Computed properties of Ti3Ni2Al (P4/mmm)

This crystal was modelled from Ti3Cu2Al (P4/mmm) by replacing Cu by Ni.

The geometry is from r2SCAN (our DFT code, 500 eV cutoff) under symmetry constraints. Values from the hybrid HSE06 (our DFT code), PBEsol (our DFT code) and the machine-learned potential PET-OMat-S follow a separate relaxation.

Computing times, on virtual CPUs of a shared AMD EPYC server
Method | k-points | One run
r2SCAN (our DFT code) | 13×13×3 | 30 s on 1 CPU
PBEsol (our DFT code) | 13×13×3 | 19 s on 1 CPU
TM (VASP) | 13×13×3 | not given
r2SCAN+rVV10 (our DFT code) | 13×13×3 | 22 s on 1 CPU
HSE06 (our DFT code) | 11×11×3 | 28 s on 4 CPUs
PET-OMat-S | n/a | under 1 s on 1 CPU
One run is the wall time to compute the 6-atom cell from scratch, at fixed geometry with those k-points, plus any analysis of its bands, orbitals and charges, which differs between methods.

The properties listed below are for a state with no moment on Ni. HSE06 tends to make a metal's bands too wide and its moments too large, so a GGA is often nearer to measurement. The density of states is a broadened average over interpolated bands, and can be 20% or more from the value at the Fermi level itself.

Formation energy (eV/atom): r2SCAN gives −0.367, HSE06 gives −0.328, PBEsol gives −0.376, PET-OMat-S gives −0.366
Volume per atom (Å³): r2SCAN gives 14.31, HSE06 gives 14.30, PBEsol gives 14.04, PET-OMat-S gives 14.48
Bulk modulus (GPa): r2SCAN gives 144, HSE06 gives 141, PBEsol gives 144, PET-OMat-S gives 128
Density of states at E_F (states/eV per atom): r2SCAN gives 1.03, HSE06 gives 0.68, PBEsol gives 1.11
Shear modulus (GPa): r2SCAN gives 48, PBEsol gives 47, PET-OMat-S gives 43
Debye temperature from elasticity (K): r2SCAN gives 405, PBEsol gives 401, PET-OMat-S gives 383
Highest phonon at Γ (cm⁻¹): HSE06 gives 302, PBEsol gives 312, PET-OMat-S gives 309

It has no band gap in r2SCAN, and the states at the Fermi level are mainly Ti d and Ni d. It has none in HSE06 either.

At 0 K, PBEsol finds no imaginary vibration at the zone centre, though PET-OMat-S finds a vibration that is very soft or unstable.

The crystal is tetragonal (P4/mmm). Its primitive cell in extended XYZ format, in Å:
6
Lattice="2.8842 0 0 0 2.8842 0 0 0 10.3178" pbc="T T T"
Al 1.442 1.442 5.159
Ti 0 0 0
Ti 0 0 3.181
Ti 0 0 7.137
Ni 1.442 1.442 1.448
Ni 1.442 1.442 8.869